Relaxed structures: HfTi3O8

One point defect at a time was put into HfTi3O8: O vacancy (site 5 of 8); O vacancy (site 6 of 8). The perfect cell has 24 atoms. Its lattice was held, and the atoms relaxed.

A neutral O vacancy (site 5 of 8) in HfTi3O8 (Pm), 24-atom cell, relaxed in PBEsol (VASP):
23
Lattice="6.0342 -3.7895 -0.0415 -6.0342 -3.7895 0.0415 0.0625 3.7895 -9.1425" pbc="T T T"
O 3.056 -0.001 -8.366
O -2.978 0.001 -8.324
Ti -2.957 -1.895 -7.866
Ti 3.067 -1.895 -7.905
O -1.422 -1.895 -6.869
O 1.545 -1.895 -6.876
O 4.526 -1.895 -6.883
O -4.404 -1.895 -6.819
Ti 0.064 -1.895 -5.86
Ti 0.065 1.895 -5.928
O 0.061 -3.835 -5.403
O 0.061 0.045 -5.403
O 0.032 -1.895 -3.865
Hf 0.025 -3.863 -3.353
Hf 0.025 0.074 -3.353
O 4.5 -3.631 -2.264
O 1.589 -3.957 -2.235
O -1.534 -3.948 -2.223
O -4.445 -3.622 -2.194
Ti -2.983 -3.787 -1.157
Ti 3.052 -3.792 -1.198
O -2.836 -1.895 -0.692
O 2.934 -1.895 -0.741

A neutral O vacancy (site 6 of 8) in HfTi3O8 (Pm), 24-atom cell, relaxed in PBEsol (VASP):
23
Lattice="6.0342 -3.7895 -0.0415 -6.0342 -3.7895 0.0415 0.0625 3.7895 -9.1425" pbc="T T T"
O 3.085 0 -8.365
O -2.85 0 -8.335
Ti -2.963 -1.91 -7.885
Ti 3.072 -1.879 -7.927
O -1.427 -1.947 -6.868
O 1.572 -1.901 -6.927
O 4.607 -1.843 -6.91
O 1.572 1.901 -6.927
Ti 0.077 -1.918 -5.889
Ti 0.077 1.918 -5.889
O 0.229 -3.79 -5.367
O 0.101 0 -5.4
O -0.034 -5.656 -3.872
O -0.034 -1.923 -3.872
Hf -0.046 0 -3.308
Hf 0.12 -3.79 -3.219
O 4.298 -3.79 -2.359
O -4.465 -3.79 -2.203
O -1.415 -3.79 -2.034
Ti 2.929 -3.79 -1.217
Ti -3 -3.79 -1.149
O 2.834 -1.907 -0.754
O -3.2 -1.882 -0.713
